Relaxed structures: InAl5P2Bi4

In InAl5P2Bi4, a fraction x of the Bi atoms was replaced by As. Every composition used one cell of 24 atoms with 8 of these sites, and the atoms and the lattice relaxed.

InAl5P2Bi4 (P1), relaxed in PBEsol (VASP):
24
Lattice="0.0016 -8.6062 -0.0024 9.4236 2.1497 -0.0352 -2.0167 4.3058 8.439" pbc="T T T"
Bi 4.505 -6.453 1.011
Bi 4.504 -2.15 1.012
Al 6.104 -4.302 1.647
Al 6.104 0.001 1.648
Bi 0.86 -4.302 2.451
Bi 0.859 0.001 2.452
Al 2.432 -6.453 2.75
Al 2.431 -2.15 2.751
P 7.069 -4.302 3.885
P 7.068 0.001 3.887
Al 8.275 -2.15 4.307
Al 8.274 2.153 4.308
Bi 3.275 -2.16 5.252
Bi 3.274 2.143 5.253
In 5.068 -4.311 5.503
In 5.068 -0.008 5.504
P -0.075 -4.299 6.574
P -0.076 0.004 6.575
Al 1.165 -2.148 6.949
Al 1.165 2.156 6.951
Bi 6.049 0.003 8.148
Bi 6.048 4.306 8.149
Al -1.781 -4.298 8.251
Al -1.782 0.005 8.252

InAl5P2As4 (P1), relaxed in PBEsol (VASP):
24
Lattice="0.0005 -8.0256 -0.0011 8.7441 2.0059 -0.0079 -1.8484 4.014 7.8146" pbc="T T T"
As 4.16 -6.019 0.965
As 4.16 -2.007 0.965
Al 5.561 -4.013 1.349
Al 5.561 0 1.349
As 0.923 -4.012 2.271
As 0.923 0.001 2.272
Al 2.288 -6.019 2.562
Al 2.288 -2.006 2.562
P 6.552 -4.013 3.523
P 6.552 0 3.524
Al -0.92 -4.012 3.919
Al -0.92 0.001 3.92
As 3.046 -2.006 4.858
As 3.046 2.007 4.858
In 4.628 -4.013 5.177
In 4.628 0 5.178
P -0.044 -4.012 6.173
P -0.045 0.001 6.174
Al 1.257 -2.006 6.519
Al 1.257 2.007 6.519
As 5.584 0.001 7.582
As 5.584 4.013 7.583
Al -1.788 0.001 7.8
Al -1.788 4.014 7.801
